Computed properties of Nb3Ti2Se7Te3 (P3m1)

Nb3Ti2Se7Te3 was built from Hf3Zr2Se7Te3 (P3m1; itself made from HfSe2 by substitution) by replacing Zr by Ti, then replacing Hf by Nb.

r2SCAN+rVV10: meta-GGA DFT (VASP), gave the structure
HSE06: hybrid DFT (VASP), at the r2SCAN+rVV10 geometry
rev-vdW-DF2: plane-wave DFT (VASP), relaxed for itself

Computing times, on virtual CPUs of a shared Intel Xeon server
Method | k-points | One run
r2SCAN+rVV10 (VASP) | 10×10×1 | 4.1 min on 12 CPUs
rev-vdW-DF2 (VASP) | 10×10×1 | 2.6 min on 12 CPUs
HSE06 (VASP) | 10×10×1 | 38 min on 16 CPUs
One run is the wall time to compute the 15-atom cell from scratch, at fixed geometry with those k-points, plus any analysis of its bands, orbitals and charges, which differs between methods. HSE06 (VASP) takes its exact exchange from every second k-point along each axis.

HSE06 tends to make a metal's bands too wide and its moments too large, so a GGA is often nearer to measurement. The density of states is a broadened average over interpolated bands, and can be 20% or more from the value at the Fermi level itself.

Property | Method and value
Formation energy (eV/atom) | r2SCAN+rVV10 gives −0.955, rev-vdW-DF2 gives −0.836
Volume per atom (Å³) | r2SCAN+rVV10 gives 23.68, rev-vdW-DF2 gives 23.09
Density of states within 0.4 eV of E_F (states/eV per atom) | r2SCAN+rVV10 gives 0.49, HSE06 gives 0.37, rev-vdW-DF2 gives 0.54

It has no band gap in r2SCAN+rVV10, and the states at the Fermi level are mainly Nb d and Ti d. It has none in HSE06 either.

data_Nb3Ti2Se7Te3
_symmetry_space_group_name_H-M 'P3m1'
_symmetry_Int_Tables_number 156
_cell_length_a 3.574
_cell_length_b 3.574
_cell_length_c 32.102
_cell_angle_alpha 90
_cell_angle_beta 90
_cell_angle_gamma 120
loop_
_atom_site_label
_atom_site_fract_x
_atom_site_fract_y
_atom_site_fract_z
Se1 0.6667 0.3333 0.1452
Se2 0.6667 0.3333 0.3537
Se3 0.3333 0.6667 0.454
Se4 0.6667 0.3333 0.752
Se5 0.3333 0.6667 0.6578
Se6 0.6667 0.3333 0.9384
Se7 0.3333 0.6667 0.8462
Ti1 0 0 0.6128
Ti2 0 0 0.799
Te1 0.3333 0.6667 0.0466
Te2 0.3333 0.6667 0.2535
Te3 0.6667 0.3333 0.555
Nb1 0 0 0.9875
Nb2 0 0 0.1944
Nb3 0 0 0.4039